Relaxed structures: CsAuS

In CsAuS, every Cs atom was replaced by K or Rb. Each began in the structure of CsAuS, and the atoms and the lattice relaxed within its symmetry.

CsAuS (Cmcm), relaxed in LDA (ABINIT):
{"group": "Cmcm", "cell": {"a": 6.788, "b": 8.3, "c": 6.431}, "sites": [["Au", "4a", 0, 0, 0], ["Cs", "4c", 0, 0.3762, 0.75], ["S", "4c", 0, 0.1965, 0.25]]}

KAuS (Cmcm), relaxed in LDA (ABINIT):
{"group": "Cmcm", "cell": {"a": 6.121, "b": 7.751, "c": 6.252}, "sites": [["Au", "4a", 0, 0, 0], ["K", "4c", 0, 0.371, 0.75], ["S", "4c", 0, 0.2163, 0.25]]}

RbAuS (Cmcm), relaxed in LDA (ABINIT):
{"group": "Cmcm", "cell": {"a": 6.427, "b": 8.01, "c": 6.319}, "sites": [["Au", "4a", 0, 0, 0], ["Rb", "4c", 0, 0.3743, 0.75], ["S", "4c", 0, 0.2071, 0.25]]}

RbAuS (Cmcm), held on the lattice of CsAuS, relaxed in LDA (ABINIT):
{"group": "Cmcm", "cell": {"a": 6.787, "b": 8.3, "c": 6.429}, "sites": [["Au", "4a", 0, 0, 0], ["Rb", "4c", 0, 0.3637, 0.75], ["S", "4c", 0, 0.1968, 0.25]]}
